Relaxed structures: Ag2ZnF5

In Ag2ZnF5, one Zn atom in 4 was replaced by Cd, In or Hg. All runs used one cell of 32 atoms, in which the atoms and the lattice relaxed.

Ag2ZnF5 (Cc), relaxed in PBEsol:
{"group": "Cc", "cell": {"a": 11.817, "b": 5.459, "c": 7.493, "beta": 115.91}, "sites": [["Ag", "4a", 0.0007, 0.0066, 0.0011], ["Ag", "4a", 0.3178, 0.0181, 0.6703], ["F", "4a", 0.0318, 0.2836, 0.2694], ["F", "4a", 0.1198, 0.1969, 0.9105], ["F", "4a", 0.2107, 0.3693, 0.659], ["F", "4a", 0.3066, 0.21, 0.4016], ["F", "4a", 0.3705, 0.3134, 0.0632], ["Zn", "4a", 0.1874, 0.487, 0.3876]]}

Ag2ZnF5 (started in Cc), relaxed in r2SCAN:
32
Lattice="5.9478 -2.7288 -0.1415 2.7294 2.7286 6.6081 -3.2192 -5.4596 6.7509" pbc="T T T"
F 4.227 -1.671 0.505
Ag 1.089 -2.621 2.136
F 2.36 -0.708 2.23
F 6.084 -1.706 2.76
Ag 4.33 -2.751 3.233
F 2.617 -3.788 3.88
F 0.394 -1.563 3.982
Zn 1.746 -0.054 4.045
F 3.208 -1.162 4.824
Ag 5.43 -0.109 5.369
Ag -0.518 -2.839 5.511
F 6.701 -2.021 5.465
F 0.753 -4.751 5.607
F 4.476 -3.752 6.134
Ag 2.721 -8.167 6.608
Ag 2.721 -2.709 6.608
F 4.732 -1.166 7.214
Zn 6.084 -2.676 7.279
F 1.008 -1.672 7.255
Zn 0.136 -5.406 7.421
F -1.216 -3.896 7.357
F 7.544 -1.568 8.061
F 1.596 -4.298 8.203
Ag 3.818 -5.351 8.745
F 5.089 -3.438 8.838
F 2.865 -1.707 9.511
Ag 1.111 -2.752 9.983
F 3.123 -4.293 10.591
F -0.602 -3.789 10.63
Zn 4.475 -2.784 10.654
F 5.937 -3.892 11.433
F 1.257 -3.753 12.884

Cd substituting for Zn in Ag2ZnF5 (Cc), 1 in 4, relaxed in PBEsol:
32
Lattice="6.1581 -2.8485 0.2986 3.1682 2.4781 6.9224 -2.7277 -5.5076 6.8861" pbc="T T T"
Ag 6.041 -2.767 0.432
F 1.534 -1.172 0.585
F 5.977 -1.494 2.758
F 3.05 -1.513 2.892
Ag 4.75 -2.894 3.621
F 0.512 -1.254 3.989
Zn 2.267 -0.454 4.454
F 3.528 -4.232 4.665
F 3.801 -1.235 5.43
Ag -0.165 -2.93 5.502
Ag 5.832 -0.325 5.908
F 1.326 -4.794 6.019
F 7.599 -2.17 6.101
Ag 3.329 -2.947 6.947
F 5.176 -4 6.973
F 1.514 -7.245 7.067
F 1.538 -1.832 7.09
F -0.819 -3.874 7.489
Zn 6.781 -3.007 7.844
F 5.47 -1.524 7.861
Cd 0.697 -5.461 8.103
F 2.489 -4.19 8.64
F 8.239 -2.016 8.778
Ag 4.142 -0.185 9.005
Ag 4.628 -5.455 9.345
F 6.043 -3.791 9.656
F 0.112 -4.442 10.168
Ag 1.754 -3.002 10.389
F 3.378 -1.615 10.353
F 3.933 -4.498 11.167
Zn 5.509 -3.296 11.599
F 6.875 -4.62 12.222

Cd substituting for Zn in Ag2ZnF5 (Cc), 1 in 4, relaxed in r2SCAN:
32
Lattice="6.1542 -2.857 0.2395 3.1027 2.4835 6.8428 -2.7973 -5.5367 6.8709" pbc="T T T"
Ag 6.024 -2.788 0.325
F 5.976 -1.496 2.721
F 3.029 -1.511 2.848
Ag 4.723 -2.889 3.56
F 0.474 -1.263 3.937
Zn 2.212 -0.448 4.393
F 3.442 -4.202 4.569
Ag -0.235 -2.951 5.45
F 3.678 -1.266 5.416
Ag 5.775 -0.374 5.738
F 1.28 -4.791 5.984
F 7.518 -2.204 5.997
F 5.104 -4.02 6.856
Ag 3.235 -2.989 6.895
F 1.422 -7.274 7.026
F 1.455 -1.859 7.139
F -0.908 -3.925 7.446
F 4.622 1.278 7.363
Zn 6.706 -3.028 7.748
F 5.427 -1.543 7.776
Cd 0.61 -5.497 8.047
F 2.419 -4.26 8.572
F 8.184 -2.022 8.646
Ag 4.072 -0.211 8.857
Ag 4.547 -5.483 9.234
F 5.95 -3.788 9.531
F 0.012 -4.468 10.128
F 3.365 -1.647 10.229
Ag 1.696 -3.021 10.347
F 3.823 -4.474 11.038
Zn 5.371 -3.262 11.446
F 6.735 -4.583 12.077

In substituting for Zn in Ag2ZnF5 (Cc), 1 in 4, relaxed in PBEsol:
32
Lattice="5.6933 -2.6995 0.0378 2.8313 2.7248 7.09 -2.937 -5.5619 7.1264" pbc="T T T"
F 2.548 -0.638 2.576
F 2.367 -3.723 3.516
Ag 4.227 -2.781 3.507
F 6.052 -1.696 3.577
F 0.488 -1.59 4.201
Zn 1.875 -0.169 4.421
F 3.322 -1.448 5.119
Ag -0.536 -2.938 5.613
Ag 5.387 -0.188 5.771
F 1.323 -4.725 6.181
F 1.181 0.424 6.215
F 4.576 -3.858 6.711
Ag 2.805 -2.714 7.112
F 4.689 -1.107 7.646
F -0.929 -3.85 7.727
In 0.391 -5.497 7.906
F 1.759 -7.042 8.048
Zn 5.956 -2.668 7.971
F 1.37 -1.591 8.279
F 1.785 -4.258 8.843
F 7.419 -1.573 8.918
Ag 3.582 -0.064 9.339
Ag 3.802 -5.496 9.443
F 4.709 -3.303 9.389
Ag 0.775 -2.621 10.196
F 2.699 -1.706 11.087
Zn 4.367 -2.744 11.345
F 3.255 -4.494 11.356
F 0.074 -4.09 11.688
F 5.871 -3.804 11.985
Ag 5.233 -5.687 13.586
F 1.733 -3.813 14.025

Hg substituting for Zn in Ag2ZnF5 (Cc), 1 in 4, relaxed in PBEsol:
32
Lattice="6.002 -2.6275 0.0586 3.1104 2.8917 6.952 -3.091 -5.4204 6.7245" pbc="T T T"
Ag 0.112 -0.046 0.15
F 4.384 -1.8 0.992
F 2.181 -0.84 2.28
F 6.261 -1.393 3.202
Ag 4.449 -2.528 3.36
F 2.67 -3.678 3.558
F 0.218 -1.374 4.007
Zn 1.735 -0.038 4.071
F 3.157 -1.146 4.989
Ag -0.588 -2.736 5.518
F 7.12 -1.71 5.776
Ag 6.022 0.166 5.915
F 1.678 -4.613 6.1
F 4.662 -3.458 6.502
Ag 2.909 -2.419 6.741
F 1.034 -1.622 7.056
F -1.324 -3.771 7.347
F 5.103 -0.927 7.497
Zn 6.407 -2.47 7.626
Hg 0.607 -5.045 7.948
F 2.088 0.954 8.238
F 2.375 -3.442 8.582
Ag 4.271 -5.053 9.107
Ag 3.975 0.063 9.192
F 5.519 -3.159 9.264
F -0.031 -4.083 10.106
Ag 1.498 -2.644 10.498
F 3.225 -1.436 10.896
F 3.795 -4.132 11.085
Zn 5.037 -2.484 11.197
F 6.433 -3.732 11.884
F 1.72 -3.6 13.006

Hg substituting for Zn in Ag2ZnF5 (Cc), 1 in 4, relaxed in r2SCAN:
32
Lattice="6.019 -2.642 -0.0122 3.0214 2.8682 6.8005 -3.1941 -5.4847 6.7088" pbc="T T T"
Ag 0.086 -0.065 0.138
F 4.34 -1.809 0.853
F 2.147 -0.857 2.215
F 6.233 -1.429 3.036
Ag 4.433 -2.599 3.242
F 2.694 -3.749 3.669
F 0.251 -1.4 4.004
Zn 1.72 -0.049 4.013
F 3.176 -1.134 4.899
Ag -0.627 -2.795 5.448
F 7.086 -1.737 5.631
Ag 5.883 0.099 5.684
F 1.561 -4.687 6.033
F 4.588 -3.558 6.345
Ag 2.837 -2.494 6.597
F 0.997 -1.616 7.004
F -1.386 -3.86 7.26
F 4.994 -0.997 7.299
Zn 6.309 -2.511 7.467
Hg 0.504 -5.139 7.894
F 1.864 1.018 8.243
F 2.251 -3.52 8.453
Ag 4.137 -5.132 8.921
Ag 3.886 0.034 8.978
F 5.369 -3.201 9.079
F -0.185 -4.153 10.03
Ag 1.345 -2.668 10.322
F 3.111 -1.468 10.622
F 3.613 -4.185 10.91
Zn 4.882 -2.57 10.997
F 6.268 -3.85 11.664
F 1.484 -3.734 12.804
